Relaxed structures: CaSiO3

The amount of Pd in CaSiO3 was varied, by putting it in place of one Si atom in cells of 70, 40 and 20 atoms. In each cell the atoms and the lattice relaxed.

Pd substituting for Si in CaSiO3 (Pm-3m), 7.14% Pd, relaxed in HSE06 (our DFT code) (doubtful: the cells may differ in a second way, such as a distortion that only some of them made, so their differences needn't come from the stated change):
{"group": "R-3", "cell": {"a": 13.456, "c": 12.387}, "sites": [["Ca", "6c", 0, 0, 0.2509], ["Ca", "18f", 0.0466, 0.8058, 0.9173], ["Ca", "18f", 0.047, 0.8108, 0.4171], ["O", "18f", 0.0023, 0.8826, 0.0879], ["O", "18f", 0.0079, 0.4947, 0.751], ["O", "18f", 0.016, 0.3884, 0.5812], ["O", "18f", 0.0283, 0.4183, 0.0823], ["O", "18f", 0.0346, 0.9121, 0.5831], ["O", "18f", 0.0669, 0.2003, 0.2499], ["O", "18f", 0.0752, 0.2286, 0.7464], ["Pd", "3a", 0, 0, 0], ["Si", "3b", 0, 0, 0.5], ["Si", "18f", 0.0474, 0.8099, 0.6676], ["Si", "18f", 0.0485, 0.8073, 0.1692]]}

Pd substituting for Si in CaSiO3 (Pm-3m), 7.14% Pd, relaxed in PBEsol (our DFT code) (doubtful: the cell's symmetry or starting geometry may have kept it from a lower structure):
{"group": "R-3", "cell": {"a": 13.445, "c": 12.449}, "sites": [["Ca", "6c", 0, 0, 0.2514], ["Ca", "18f", 0.0471, 0.81, 0.4169], ["Ca", "18f", 0.0478, 0.8095, 0.9163], ["O", "18f", 0.0018, 0.5015, 0.248], ["O", "18f", 0.0216, 0.4023, 0.5826], ["O", "18f", 0.0232, 0.9048, 0.5833], ["O", "18f", 0.0242, 0.8977, 0.089], ["O", "18f", 0.0246, 0.4044, 0.0833], ["O", "18f", 0.0722, 0.2168, 0.7482], ["O", "18f", 0.0729, 0.215, 0.2526], ["Pd", "3a", 0, 0, 0], ["Si", "3b", 0, 0, 0.5], ["Si", "18f", 0.0477, 0.8099, 0.6666], ["Si", "18f", 0.0486, 0.8063, 0.1696]]}

Pd substituting for Si in CaSiO3 (Pm-3m), 7.14% Pd, relaxed in r2SCAN (our DFT code) (doubtful: the cells may differ in a second way, such as a distortion that only some of them made, so their differences needn't come from the stated change):
{"group": "R-3", "cell": {"a": 13.48, "c": 12.396}, "sites": [["Ca", "6c", 0, 0, 0.2502], ["Ca", "18f", 0.0463, 0.8056, 0.9176], ["Ca", "18f", 0.0469, 0.8109, 0.4172], ["O", "18f", 0.0011, 0.8809, 0.0882], ["O", "18f", 0.0079, 0.4945, 0.751], ["O", "18f", 0.0155, 0.3876, 0.581], ["O", "18f", 0.0285, 0.4188, 0.0821], ["O", "18f", 0.0348, 0.9123, 0.5831], ["O", "18f", 0.0667, 0.1997, 0.2497], ["O", "18f", 0.0753, 0.2292, 0.7461], ["Pd", "3a", 0, 0, 0], ["Si", "3b", 0, 0, 0.5], ["Si", "18f", 0.0474, 0.81, 0.6677], ["Si", "18f", 0.0486, 0.8071, 0.1693]]}

Pd substituting for Si in CaSiO3 (Pm-3m), 12.5% Pd, relaxed in HSE06 (our DFT code):
{"group": "Pm-3m", "cell": {"a": 7.215}, "sites": [["Ca", "8g", 0.2527, 0.2527, 0.2527], ["O", "6e", 0, 0, 0.2637], ["O", "6f", 0.2511, 0.5, 0.5], ["O", "12h", 0, 0.2519, 0.5], ["Pd", "1a", 0, 0, 0], ["Si", "1b", 0.5, 0.5, 0.5], ["Si", "3c", 0, 0.5, 0.5], ["Si", "3d", 0, 0, 0.5]]}

Pd substituting for Si in CaSiO3 (Pm-3m), 12.5% Pd, relaxed in PBEsol (our DFT code):
{"group": "Pm-3m", "cell": {"a": 7.223}, "sites": [["Ca", "8g", 0.2523, 0.2523, 0.2523], ["O", "6e", 0, 0, 0.264], ["O", "6f", 0.251, 0.5, 0.5], ["O", "12h", 0, 0.2519, 0.5], ["Pd", "1a", 0, 0, 0], ["Si", "1b", 0.5, 0.5, 0.5], ["Si", "3c", 0, 0.5, 0.5], ["Si", "3d", 0, 0, 0.5]]}

Pd substituting for Si in CaSiO3 (Pm-3m), 12.5% Pd, relaxed in r2SCAN (our DFT code):
{"group": "Pm-3m", "cell": {"a": 7.227}, "sites": [["Ca", "8g", 0.2525, 0.2525, 0.2525], ["O", "6e", 0, 0, 0.2647], ["O", "6f", 0.2511, 0.5, 0.5], ["O", "12h", 0, 0.252, 0.5], ["Pd", "1a", 0, 0, 0], ["Si", "1b", 0.5, 0.5, 0.5], ["Si", "3c", 0, 0.5, 0.5], ["Si", "3d", 0, 0, 0.5]]}

Pd substituting for Si in CaSiO3 (Pm-3m), 25% Pd, relaxed in HSE06 (our DFT code):
{"group": "Im-3m", "cell": {"a": 7.29}, "sites": [["Ca", "8c", 0.25, 0.25, 0.25], ["O", "12d", 0, 0.25, 0.5], ["O", "12e", 0, 0, 0.263], ["Pd", "2a", 0, 0, 0], ["Si", "6b", 0, 0, 0.5]]}

Pd substituting for Si in CaSiO3 (Pm-3m), 25% Pd, relaxed in PBEsol (our DFT code):
{"group": "Im-3m", "cell": {"a": 7.301}, "sites": [["Ca", "8c", 0.25, 0.25, 0.25], ["O", "12d", 0, 0.25, 0.5], ["O", "12e", 0, 0, 0.2635], ["Pd", "2a", 0, 0, 0], ["Si", "6b", 0, 0, 0.5]]}

Pd substituting for Si in CaSiO3 (Pm-3m), 25% Pd, relaxed in r2SCAN (our DFT code):
{"group": "Im-3m", "cell": {"a": 7.308}, "sites": [["Ca", "8c", 0.25, 0.25, 0.25], ["O", "12d", 0, 0.25, 0.5], ["O", "12e", 0, 0, 0.2641], ["Pd", "2a", 0, 0, 0], ["Si", "6b", 0, 0, 0.5]]}

Pd substituting for Si in CaSiO3 (Pm-3m), 25% Pd, relaxed in r2SCAN+rVV10 (VASP):
{"group": "Im-3m", "cell": {"a": 7.299}, "sites": [["Ca", "8c", 0.25, 0.25, 0.25], ["O", "12d", 0, 0.25, 0.5], ["O", "12e", 0, 0, 0.2641], ["Pd", "2a", 0, 0, 0], ["Si", "6b", 0, 0, 0.5]]}
